Relaxed structures: Li2CdSnTe3Se

In Li2CdSnTe3Se, every Li atom was replaced by Ag or Tl. Each began in the structure of Li2CdSnTe3Se, and the atoms and the lattice relaxed within its symmetry.

Li2CdSnTe3Se (Cm), relaxed in r2SCAN:
{"group": "Cm", "cell": {"a": 8.793, "b": 8.952, "c": 7.67, "beta": 124.41}, "sites": [["Cd", "2a", 0.0104, 0, 0.0117], ["Li", "4b", 0.4948, 0.2297, 0.4841], ["Se", "2a", 0.3823, 0, 0.2511], ["Sn", "2a", 0.4952, 0, 0.0064], ["Te", "2a", 0.3772, 0.5, 0.2771], ["Te", "4b", 0.3727, 0.2454, 0.7428]]}

Ag2CdSnTe3Se (Cm), relaxed in r2SCAN:
{"group": "Cm", "cell": {"a": 8.922, "b": 9.033, "c": 7.796, "beta": 124.44}, "sites": [["Ag", "4b", 0.4983, 0.2363, 0.4893], ["Cd", "2a", 0.0101, 0, 0.0104], ["Se", "2a", 0.378, 0, 0.2459], ["Sn", "2a", 0.493, 0, 0.006], ["Te", "2a", 0.3728, 0.5, 0.2661], ["Te", "4b", 0.3747, 0.2463, 0.7465]]}

Tl2CdSnTe3Se (Cm), relaxed in PBEsol:
{"group": "Cm", "cell": {"a": 8.652, "b": 12.313, "c": 6.091, "beta": 134.0}, "sites": [["Cd", "2a", 0.0136, 0, 0.0703], ["Se", "2a", 0.0724, 0.5, 0.658], ["Sn", "2a", 0.0654, 0.5, 0.1061], ["Te", "2a", 0.0778, 0, 0.6427], ["Te", "4b", 0.0689, 0.241, 0.1327], ["Tl", "4b", 0.0665, 0.258, 0.6287]]}
